Relaxed structures: MgZnO2

One point defect at a time was put into MgZnO2: Mg vacancy (site 2 of 3); Zn vacancy (site 2 of 3). The perfect cell has 36 atoms. Its lattice was held, and the atoms relaxed.

A neutral Mg vacancy (site 2 of 3) in MgZnO2 (P3m1), 36-atom cell, spin-polarized, relaxed in PBEsol (VASP):
{"group": "P31m", "cell": {"a": 5.652, "c": 15.438}, "sites": [["Mg", "1a", 0, 0, 0.6839], ["Mg", "2b", "1/3", "2/3", 0.6665], ["Mg", "2b", "1/3", "2/3", 0.9987], ["Mg", "3c", 0, 0.6607, 0.8325], ["O", "1a", 0, 0, 0.2092], ["O", "1a", 0, 0, 0.5475], ["O", "1a", 0, 0, 0.8378], ["O", "2b", "1/3", "2/3", 0.2107], ["O", "2b", "1/3", "2/3", 0.5376], ["O", "2b", "1/3", "2/3", 0.872], ["O", "3c", 0, 0.6324, 0.0451], ["O", "3c", 0, 0.6547, 0.7031], ["O", "3c", 0, 0.6683, 0.3758], ["Zn", "1a", 0, 0, 0.3366], ["Zn", "2b", "1/3", "2/3", 0.3381], ["Zn", "3c", 0, 0.6696, 0.1662], ["Zn", "3c", 0, 0.6727, 0.5053]]}

A neutral Zn vacancy (site 2 of 3) in MgZnO2 (P3m1), 36-atom cell, spin-polarized, relaxed in PBEsol (VASP):
{"group": "P31m", "cell": {"a": 5.652, "c": 15.438}, "sites": [["Mg", "1a", 0, 0, 0.846], ["Mg", "2b", "1/3", "2/3", 0.8333], ["Mg", "3c", 0, 0.3293, 0.6727], ["Mg", "3c", 0, 0.3366, 0.0002], ["O", "1a", 0, 0, 0.0095], ["O", "1a", 0, 0, 0.3731], ["O", "1a", 0, 0, 0.7127], ["O", "2b", "1/3", "2/3", 0.0385], ["O", "2b", "1/3", "2/3", 0.3768], ["O", "2b", "1/3", "2/3", 0.7052], ["O", "3c", 0, 0.331, 0.5425], ["O", "3c", 0, 0.3435, 0.8708], ["O", "3c", 0, 0.3766, 0.2104], ["Zn", "1a", 0, 0, 0.5021], ["Zn", "2b", "1/3", "2/3", 0.1646], ["Zn", "2b", "1/3", "2/3", 0.5052], ["Zn", "3c", 0, 0.3336, 0.3337]]}
